Relaxed structures: GeSiO4

In GeSiO4, every Ge atom was replaced by Ti, Zr, Sn or Hf. Each began in the structure of GeSiO4, and the atoms and the lattice relaxed within its symmetry.

GeSiO4 (P-6m2), unstable to distortion according to a learned potential, relaxed in r2SCAN (VASP):
{"group": "P-6m2", "cell": {"a": 5.42, "c": 8.846}, "sites": [["Ge", "2h", "1/3", "2/3", 0.3061], ["O", "1a", 0, 0, 0], ["O", "1d", "1/3", "2/3", 0.5], ["O", "6n", 0.1612, 0.3224, 0.2413], ["Si", "2g", 0, 0, 0.1812]]}

GeSiO4 (P-6m2), unstable to distortion according to a learned potential, relaxed in PBEsol (VASP):
{"group": "P-6m2", "cell": {"a": 5.434, "c": 8.871}, "sites": [["Ge", "2h", "1/3", "2/3", 0.3064], ["O", "1a", 0, 0, 0], ["O", "1d", "1/3", "2/3", 0.5], ["O", "6n", 0.1615, 0.3229, 0.2416], ["Si", "2g", 0, 0, 0.1815]]}

TiSiO4 (P-6m2), relaxed in r2SCAN (VASP):
{"group": "P-6m2", "cell": {"a": 5.592, "c": 9.081}, "sites": [["O", "1a", 0, 0, 0], ["O", "1d", "1/3", "2/3", 0.5], ["O", "6n", 0.1575, 0.315, 0.2362], ["Si", "2g", 0, 0, 0.1767], ["Ti", "2h", "1/3", "2/3", 0.3011]]}

TiSiO4 (P-6m2), relaxed in PBEsol (VASP):
{"group": "P-6m2", "cell": {"a": 5.599, "c": 9.093}, "sites": [["O", "1a", 0, 0, 0], ["O", "1d", "1/3", "2/3", 0.5], ["O", "6n", 0.1581, 0.3161, 0.2371], ["Si", "2g", 0, 0, 0.1774], ["Ti", "2h", "1/3", "2/3", 0.3017]]}

ZrSiO4 (P-6m2), relaxed in r2SCAN (VASP):
{"group": "P-6m2", "cell": {"a": 5.844, "c": 9.46}, "sites": [["O", "1a", 0, 0, 0], ["O", "1d", "1/3", "2/3", 0.5], ["O", "6n", 0.151, 0.3019, 0.2268], ["Si", "2g", 0, 0, 0.17], ["Zr", "2h", "1/3", "2/3", 0.2934]]}

SnSiO4 (P-6m2), unstable to distortion according to a learned potential, relaxed in r2SCAN (VASP):
{"group": "P-6m2", "cell": {"a": 5.74, "c": 9.366}, "sites": [["O", "1a", 0, 0, 0], ["O", "1d", "1/3", "2/3", 0.5], ["O", "6n", 0.1527, 0.3053, 0.2281], ["Si", "2g", 0, 0, 0.1715], ["Sn", "2h", "1/3", "2/3", 0.2961]]}

HfSiO4 (P-6m2), relaxed in r2SCAN (VASP):
{"group": "P-6m2", "cell": {"a": 5.801, "c": 9.395}, "sites": [["Hf", "2h", "1/3", "2/3", 0.2945], ["O", "1a", 0, 0, 0], ["O", "1d", "1/3", "2/3", 0.5], ["O", "6n", 0.1519, 0.3039, 0.2282], ["Si", "2g", 0, 0, 0.1711]]}

ZrSiO4 (P-6m2), held on the lattice of GeSiO4, relaxed in r2SCAN (VASP):
{"group": "P-6m2", "cell": {"a": 5.42, "c": 8.846}, "sites": [["O", "1a", 0, 0, 0], ["O", "1d", "1/3", "2/3", 0.5], ["O", "6n", 0.1517, 0.3035, 0.2273], ["Si", "2g", 0, 0, 0.17], ["Zr", "2h", "1/3", "2/3", 0.2953]]}

ZrSiO4 (P-6m2), held on the lattice of GeSiO4, relaxed in PBEsol (VASP):
{"group": "P-6m2", "cell": {"a": 5.434, "c": 8.871}, "sites": [["O", "1a", 0, 0, 0], ["O", "1d", "1/3", "2/3", 0.5], ["O", "6n", 0.1522, 0.3044, 0.2282], ["Si", "2g", 0, 0, 0.1705], ["Zr", "2h", "1/3", "2/3", 0.2958]]}
